Monoclinic Sr2CaTl2As4 from first principles

Sr2CaTl2As4 was modelled from Sr2CaIn2As4 (C2/m) by replacing In by Tl.

We optimised the atoms and lattice with plane-wave r2SCAN in VASP, keeping the symmetry. For comparison we relaxed it with PBEsol (GPAW) and the machine-learned potential PET-MAD-S 1.6.

Computing times, on virtual CPUs of a shared Intel Xeon server
Method | k-points | One run
r2SCAN (VASP) | 8×5×8 | not given
r2SCAN (GPAW) | 8×5×8 | 15 min on 8 CPUs
PBEsol (GPAW) | 8×5×8 | 3.2 min on 8 CPUs
TASK (VASP) | 8×5×8 | not given
PET-MAD-S 1.6 | n/a | under 1 s on 1 CPU
One run is the wall time to compute the 9-atom cell from scratch, at fixed geometry with those k-points, plus any analysis of its bands, orbitals and charges, which differs between methods.

A machine-learned potential finds that this structure, once disturbed, distorts and gains at least 19 meV per atom. The density of states is a broadened average over interpolated bands, and can be 20% or more from the value at the Fermi level itself.

Method | Formation energy (eV/atom) | Volume per atom (Å³) | Bulk modulus (GPa) | Density of states at E_F (states/eV per atom)
r2SCAN | −0.810 | 27.85 | n/a | 0.08
PBEsol | −0.675 | 26.70 | n/a | 0.12
PET-MAD-S 1.6 | −0.800 | 27.69 | 42 | n/a

It has no band gap in r2SCAN.

At 0 K, PET-MAD-S 1.6 finds it unstable, with imaginary vibration at the zone centre (down to 27i cm⁻¹).

{"space_group": "C2/m (No. 12)", "abc_angstrom": [16.359, 4.377, 7.339], "angles": [90, 107.41, 90], "sites": [["Ca", "2a", 0, 0, 0], ["As", "4i", 0.2194, 0, 0.2401], ["As", "4i", 0.4829, 0, 0.2883], ["Sr", "4i", 0.1274, 0, 0.5614], ["Tl", "4i", 0.6619, 0, 0.0141]]}